Relaxed structures: Au3Zn2

In Au3Zn2, a fraction x of the Au atoms was replaced by Ag. Every composition used one cell of 10 atoms with 6 of these sites, and the atoms and the lattice relaxed.

Au3Zn2 (C2/m), relaxed in PBEsol (our DFT code):
{"group": "C2/m", "cell": {"a": 4.623, "b": 14.794, "c": 3.024, "beta": 130.71}, "sites": [["Au", "2c", 0, 0, 0.5], ["Au", "4h", 0, 0.1919, 0.5], ["Zn", "4h", 0, 0.3992, 0.5]]}

Au3Zn2 (C2/m), relaxed in SG4 (VASP):
{"group": "C2/m", "cell": {"a": 4.623, "b": 14.768, "c": 3.018, "beta": 130.62}, "sites": [["Au", "2c", 0, 0, 0.5], ["Au", "4h", 0, 0.1922, 0.5], ["Zn", "4h", 0, 0.3993, 0.5]]}

Au3Zn2 (C2/m), relaxed in r2SCAN (our DFT code):
{"group": "C2/m", "cell": {"a": 4.648, "b": 14.952, "c": 3.05, "beta": 130.87}, "sites": [["Au", "2c", 0, 0, 0.5], ["Au", "4h", 0, 0.1914, 0.5], ["Zn", "4h", 0, 0.3994, 0.5]]}

Au3Zn2 (C2/m), relaxed in HSE06 (our DFT code):
{"group": "C2/m", "cell": {"a": 4.687, "b": 14.915, "c": 3.066, "beta": 130.73}, "sites": [["Au", "2c", 0, 0, 0.5], ["Au", "4h", 0, 0.1923, 0.5], ["Zn", "4h", 0, 0.3985, 0.5]]}

AgAu5Zn4 (C2/m), unstable to distortion according to a learned potential, relaxed in r2SCAN (our DFT code):
{"group": "C2/m", "cell": {"a": 4.64, "b": 15.093, "c": 4.624, "beta": 98.37}, "sites": [["Ag", "2a", 0, 0, 0], ["Au", "2d", 0, 0.5, 0.5], ["Au", "4g", 0, 0.1898, 0], ["Au", "4h", 0, 0.308, 0.5], ["Zn", "4g", 0, 0.3996, 0], ["Zn", "4h", 0, 0.1008, 0.5]]}

AgAu5Zn4 (C2/m), unstable to distortion according to a learned potential, relaxed in HSE06 (our DFT code):
{"group": "C2/m", "cell": {"a": 4.694, "b": 15.003, "c": 4.676, "beta": 98.71}, "sites": [["Ag", "2a", 0, 0, 0], ["Au", "2d", 0, 0.5, 0.5], ["Au", "4g", 0, 0.1915, 0], ["Au", "4h", 0, 0.3073, 0.5], ["Zn", "4g", 0, 0.398, 0], ["Zn", "4h", 0, 0.1023, 0.5]]}

Ag3Au3Zn4 (C2/m), relaxed in SG4 (VASP):
{"group": "C2/m", "cell": {"a": 4.596, "b": 14.936, "c": 4.579, "beta": 98.73}, "sites": [["Ag", "2a", 0, 0, 0], ["Ag", "4h", 0, 0.3048, 0.5], ["Au", "2d", 0, 0.5, 0.5], ["Au", "4g", 0, 0.1913, 0], ["Zn", "4g", 0, 0.3996, 0], ["Zn", "4h", 0, 0.0994, 0.5]]}

Ag3Au3Zn4 (C2/m), relaxed in HSE06 (our DFT code):
{"group": "C2/m", "cell": {"a": 4.595, "b": 15.5, "c": 4.582, "beta": 95.77}, "sites": [["Ag", "2a", 0, 0, 0], ["Ag", "4h", 0, 0.3047, 0.5], ["Au", "2d", 0, 0.5, 0.5], ["Au", "4g", 0, 0.1906, 0], ["Zn", "4g", 0, 0.4001, 0], ["Zn", "4h", 0, 0.0984, 0.5]]}

Ag5AuZn4 (C2), relaxed in r2SCAN (our DFT code):
{"group": "C2", "cell": {"a": 4.618, "b": 15.117, "c": 4.604, "beta": 98.5}, "sites": [["Ag", "2a", 0, 0.0016, 0], ["Ag", "2a", 0, 0.1934, 0], ["Ag", "2b", 0, 0.3052, 0.5], ["Ag", "2b", 0, 0.4995, 0.5], ["Ag", "2b", 0, 0.6933, 0.5], ["Au", "2a", 0, 0.8088, 0], ["Zn", "2a", 0, 0.3998, 0], ["Zn", "2a", 0, 0.5999, 0], ["Zn", "2b", 0, 0.0986, 0.5], ["Zn", "2b", 0, 0.8999, 0.5]]}

Ag5AuZn4 (C2), relaxed in HSE06 (our DFT code):
{"group": "C2", "cell": {"a": 4.644, "b": 15.299, "c": 4.633, "beta": 97.15}, "sites": [["Ag", "2a", 0, 0.0009, 0], ["Ag", "2a", 0, 0.1941, 0], ["Ag", "2b", 0, 0.3048, 0.5], ["Ag", "2b", 0, 0.4998, 0.5], ["Ag", "2b", 0, 0.6943, 0.5], ["Au", "2a", 0, 0.8083, 0], ["Zn", "2a", 0, 0.399, 0], ["Zn", "2a", 0, 0.6008, 0], ["Zn", "2b", 0, 0.0988, 0.5], ["Zn", "2b", 0, 0.8991, 0.5]]}

Ag3Zn2 (C2/m), relaxed in PBEsol (our DFT code):
{"group": "C2/m", "cell": {"a": 4.604, "b": 14.754, "c": 2.968, "beta": 129.85}, "sites": [["Ag", "2a", 0, 0, 0], ["Ag", "4g", 0, 0.1943, 0], ["Zn", "4g", 0, 0.3998, 0]]}

Ag3Zn2 (C2/m), relaxed in SG4 (VASP):
{"group": "C2/m", "cell": {"a": 4.608, "b": 14.753, "c": 2.967, "beta": 129.8}, "sites": [["Ag", "2a", 0, 0, 0], ["Ag", "4g", 0, 0.1945, 0], ["Zn", "4g", 0, 0.3999, 0]]}

Ag3Zn2 (C2/m), relaxed in r2SCAN (our DFT code):
{"group": "C2/m", "cell": {"a": 4.623, "b": 14.996, "c": 2.995, "beta": 130.13}, "sites": [["Ag", "2a", 0, 0, 0], ["Ag", "4g", 0, 0.194, 0], ["Zn", "4g", 0, 0.4005, 0]]}
